Relaxed structures: Li3H3I2ClBr3

Biaxial strain was applied to Li3H3I2ClBr3 in the (001) plane. Positive strain is tensile. Indices refer to the conventional cell of the ordered crystal (Cm). The atoms and the rest of the lattice relaxed, so that the only stress is the imposed one.

Li3H3I2ClBr3 (Cm), relaxed in AM05 (VASP):
{"group": "Cm", "cell": {"a": 7.445, "b": 12.905, "c": 7.465, "beta": 117.2}, "sites": [["Br", "2a", 0.3943, 0, 0.1327], ["Br", "4b", 0.3796, 0.3355, 0.1091], ["Cl", "2a", 0.3904, 0, 0.6292], ["H", "2a", 0.4509, 0, 0.4886], ["H", "4b", 0.4138, 0.3362, 0.4204], ["I", "4b", 0.3638, 0.3309, 0.6181], ["Li", "2a", 0.1599, 0.5, 0.0005], ["Li", "4b", 0.1846, 0.1639, 0.03]]}

Li3H3I2ClBr3 (Cm), -0.5% biaxial strain in the (001) plane, relaxed in r2SCAN (our DFT code):
{"group": "Cm", "cell": {"a": 7.242, "b": 12.699, "c": 7.563, "beta": 117.56}, "sites": [["Br", "2a", 0.2253, 0.5, 0.1237], ["Br", "4b", 0.22, 0.1638, 0.1039], ["Cl", "2a", 0.2482, 0, 0.625], ["H", "2a", 0.049, 0, 0.5082], ["H", "4b", 0.0156, 0.3416, 0.4332], ["I", "4b", 0.2566, 0.3313, 0.6107], ["Li", "2a", 0.3363, 0, 0.9944], ["Li", "4b", 0.3422, 0.3353, 0.0297]]}

Li3H3I2ClBr3 (Cm), -0.5% biaxial strain in the (001) plane, relaxed in PBEsol (our DFT code):
{"group": "Cm", "cell": {"a": 7.193, "b": 12.559, "c": 7.341, "beta": 118.45}, "sites": [["Br", "2a", 0.4247, 0.5, 0.857], ["Br", "4b", 0.4423, 0.163, 0.8794], ["Cl", "2a", 0.4582, 0.5, 0.381], ["H", "2a", 0.3935, 0.5, 0.5234], ["H", "4b", 0.4217, 0.1622, 0.5782], ["I", "4b", 0.4776, 0.1696, 0.3797], ["Li", "2a", 0.1755, 0.5, 0.0145], ["Li", "4b", 0.143, 0.1643, 0.9716]]}

Li3H3I2ClBr3 (Cm), -0.5% biaxial strain in the (001) plane, relaxed in AM05 (VASP):
{"group": "Cm", "cell": {"a": 7.409, "b": 12.839, "c": 7.469, "beta": 116.99}, "sites": [["Br", "2a", 0.4382, 0.5, 0.8664], ["Br", "4b", 0.4532, 0.1645, 0.8905], ["Cl", "2a", 0.4439, 0.5, 0.3702], ["H", "2a", 0.3821, 0.5, 0.5101], ["H", "4b", 0.4194, 0.1636, 0.5795], ["I", "4b", 0.4698, 0.1691, 0.3819], ["Li", "2a", 0.1741, 0.5, 0.0007], ["Li", "4b", 0.1489, 0.1638, 0.9713]]}

Li3H3I2ClBr3 (Cm), +0.5% biaxial strain in the (001) plane, relaxed in r2SCAN (our DFT code):
{"group": "Cm", "cell": {"a": 7.315, "b": 12.826, "c": 7.554, "beta": 117.92}, "sites": [["Br", "2a", 0.2249, 0.5, 0.1209], ["Br", "4b", 0.22, 0.164, 0.1026], ["Cl", "2a", 0.2452, 0, 0.625], ["H", "2a", 0.0471, 0, 0.508], ["H", "4b", 0.0158, 0.3407, 0.4325], ["I", "4b", 0.2562, 0.3312, 0.6104], ["Li", "2a", 0.3379, 0, 0.9974], ["Li", "4b", 0.3441, 0.3352, 0.0321]]}

Li3H3I2ClBr3 (Cm), +0.5% biaxial strain in the (001) plane, relaxed in PBEsol (our DFT code):
{"group": "Cm", "cell": {"a": 7.265, "b": 12.685, "c": 7.337, "beta": 118.89}, "sites": [["Br", "2a", 0.406, 0, 0.1405], ["Br", "4b", 0.3894, 0.3367, 0.119], ["Cl", "2a", 0.3789, 0, 0.6196], ["H", "2a", 0.4421, 0, 0.4768], ["H", "4b", 0.4109, 0.3371, 0.4209], ["I", "4b", 0.3559, 0.3302, 0.6195], ["Li", "2a", 0.1592, 0.5, 0.9894], ["Li", "4b", 0.1902, 0.1644, 0.0305]]}

Li3H3I2ClBr3 (Cm), +0.5% biaxial strain in the (001) plane, relaxed in AM05 (VASP):
{"group": "Cm", "cell": {"a": 7.484, "b": 12.968, "c": 7.461, "beta": 117.43}, "sites": [["Br", "2a", 0.44, 0.5, 0.8683], ["Br", "4b", 0.4542, 0.1646, 0.8912], ["Cl", "2a", 0.4417, 0.5, 0.3711], ["H", "2a", 0.3821, 0.5, 0.5121], ["H", "4b", 0.4199, 0.1641, 0.5799], ["I", "4b", 0.4695, 0.1692, 0.382], ["Li", "2a", 0.1729, 0.5, 0.998], ["Li", "4b", 0.1486, 0.164, 0.969]]}

Li3H3I2ClBr3 (Cm), +1% biaxial strain in the (001) plane, relaxed in r2SCAN (our DFT code):
{"group": "Cm", "cell": {"a": 7.351, "b": 12.89, "c": 7.553, "beta": 118.11}, "sites": [["Br", "2a", 0.4417, 0.5, 0.8804], ["Br", "4b", 0.4466, 0.1641, 0.8981], ["Cl", "2a", 0.423, 0, 0.3748], ["H", "2a", 0.1207, 0.5, 0.4919], ["H", "4b", 0.1508, 0.1597, 0.568], ["I", "4b", 0.4108, 0.3312, 0.3899], ["Li", "2a", 0.3278, 0, 0.001], ["Li", "4b", 0.3216, 0.3352, 0.9669]]}

Li3H3I2ClBr3 (Cm), +1% biaxial strain in the (001) plane, relaxed in PBEsol (our DFT code):
{"group": "Cm", "cell": {"a": 7.301, "b": 12.748, "c": 7.335, "beta": 119.13}, "sites": [["Br", "2a", 0.4283, 0.5, 0.8606], ["Br", "4b", 0.4445, 0.1634, 0.8816], ["Cl", "2a", 0.4532, 0.5, 0.3809], ["H", "2a", 0.3908, 0.5, 0.5239], ["H", "4b", 0.4228, 0.1631, 0.5793], ["I", "4b", 0.4774, 0.1698, 0.3807], ["Li", "2a", 0.1735, 0.5, 0.009], ["Li", "4b", 0.1429, 0.1645, 0.968]]}

Li3H3I2ClBr3 (Cm), +1% biaxial strain in the (001) plane, relaxed in AM05 (VASP):
{"group": "Cm", "cell": {"a": 7.521, "b": 13.033, "c": 7.456, "beta": 117.65}, "sites": [["Br", "2a", 0.4407, 0.5, 0.869], ["Br", "4b", 0.4546, 0.1647, 0.8916], ["Cl", "2a", 0.4407, 0.5, 0.3715], ["H", "2a", 0.3825, 0.5, 0.5133], ["H", "4b", 0.4201, 0.1642, 0.5801], ["I", "4b", 0.4693, 0.1692, 0.3821], ["Li", "2a", 0.1722, 0.5, 0.9966], ["Li", "4b", 0.1484, 0.164, 0.9679]]}

Li3H3I2ClBr3 (Cm), +1% biaxial strain in the (001) plane, other dimensions held, relaxed in r2SCAN (our DFT code):
{"group": "Cm", "cell": {"a": 7.351, "b": 12.89, "c": 7.577, "beta": 118.0}, "sites": [["Br", "2a", 0.2248, 0.5, 0.119], ["Br", "4b", 0.2197, 0.1642, 0.1009], ["Cl", "2a", 0.2438, 0, 0.6263], ["H", "2a", 0.0463, 0, 0.5107], ["H", "4b", 0.0161, 0.3404, 0.4323], ["I", "4b", 0.2556, 0.3312, 0.6096], ["Li", "2a", 0.3392, 0, 0.9993], ["Li", "4b", 0.3452, 0.3352, 0.0327]]}

Li3H3I2ClBr3 (Cm), +1% biaxial strain in the (001) plane, other dimensions held, relaxed in PBEsol (our DFT code):
{"group": "Cm", "cell": {"a": 7.301, "b": 12.748, "c": 7.357, "beta": 118.93}, "sites": [["Br", "2a", 0.4041, 0, 0.1389], ["Br", "4b", 0.3879, 0.3365, 0.1177], ["Cl", "2a", 0.3809, 0, 0.6197], ["H", "2a", 0.4436, 0, 0.4772], ["H", "4b", 0.4112, 0.3371, 0.4211], ["I", "4b", 0.3567, 0.3304, 0.6192], ["Li", "2a", 0.1593, 0.5, 0.9911], ["Li", "4b", 0.1897, 0.1644, 0.0316]]}

Li3H3I2ClBr3 (Cm), +1% biaxial strain in the (001) plane, other dimensions held, relaxed in AM05 (VASP):
{"group": "Cm", "cell": {"a": 7.521, "b": 13.033, "c": 7.482, "beta": 117.44}, "sites": [["Br", "2a", 0.4419, 0.5, 0.8705], ["Br", "4b", 0.4555, 0.1648, 0.8925], ["Cl", "2a", 0.4397, 0.5, 0.3702], ["H", "2a", 0.38, 0.5, 0.5103], ["H", "4b", 0.4199, 0.1642, 0.5799], ["I", "4b", 0.469, 0.1691, 0.3825], ["Li", "2a", 0.1725, 0.5, 0.9961], ["Li", "4b", 0.1492, 0.1639, 0.9684]]}
